AuAlBrI3 (P1)

This crystal was modelled from AuGaBrI3 (P1) by replacing Ga by Al.

How was it computed?
We optimised the atoms and lattice with plane-wave rVV10 in Quantum ESPRESSO. For comparison we relaxed it with the machine-learned potential PET-OMat-S+D3(BJ) and r2SCAN+D3(BJ) (VASP).

Computing times, on virtual CPUs of a shared Intel Xeon server
Method | k-points | One run
rVV10 (Quantum ESPRESSO) | 5×4×4 | 3.7 min on 8 CPUs
r2SCAN+D3(BJ) (VASP) | 5×4×4 | not given
PET-OMat-S+D3(BJ) | n/a | under 1 s on 1 CPU
One run is the wall time to compute the 6-atom cell from scratch, at fixed geometry with those k-points, plus any analysis of its bands, orbitals and charges, which differs between methods.

Spin-orbit coupling is left out of the properties listed below, though the crystal holds I. The geometry comes from the rVV10 functional, which tends to make lattice constants too large, by up to about 3%. A review of the runs doubts the volume per atom, band gap and harmonic-mean electron mass from r2SCAN+D3(BJ) (VASP), as this method may have relaxed the cell to another structure than the given one.

Where are the atoms?
data_AuAlBrI3
_symmetry_space_group_name_H-M 'P1'
_symmetry_Int_Tables_number 1
_cell_length_a 5.987
_cell_length_b 6.344
_cell_length_c 7.158
_cell_angle_alpha 114.28
_cell_angle_beta 112.95
_cell_angle_gamma 92.99
loop_
_atom_site_label
_atom_site_fract_x
_atom_site_fract_y
_atom_site_fract_z
Al1 0.8519 0.3406 0.5725
Br1 0.5273 0.4415 0.3428
I1 0.2587 0.6912 0.8185
I2 0.716 0.2711 0.8534
I3 0.967 0.9574 0.357
Au1 0.0159 0.0089 0.998

What is known of its stability?
At 0 K, PET-OMat-S+D3(BJ) finds no imaginary vibration in a supercell of 48 atoms.

What does the calculation predict?
Band gap (eV): r2SCAN+D3(BJ) gives 2.67
Volume per atom (Å³): rVV10 gives 36.79, PET-OMat-S+D3(BJ) gives 36.27, r2SCAN+D3(BJ) gives 38.23
Bulk modulus (GPa): PET-OMat-S+D3(BJ) gives 11
Harmonic-mean electron mass (m_e): r2SCAN+D3(BJ) gives 0.373

VdW-DF2 in the program VASP disagrees on the volume per atom, giving 42.95 Å³.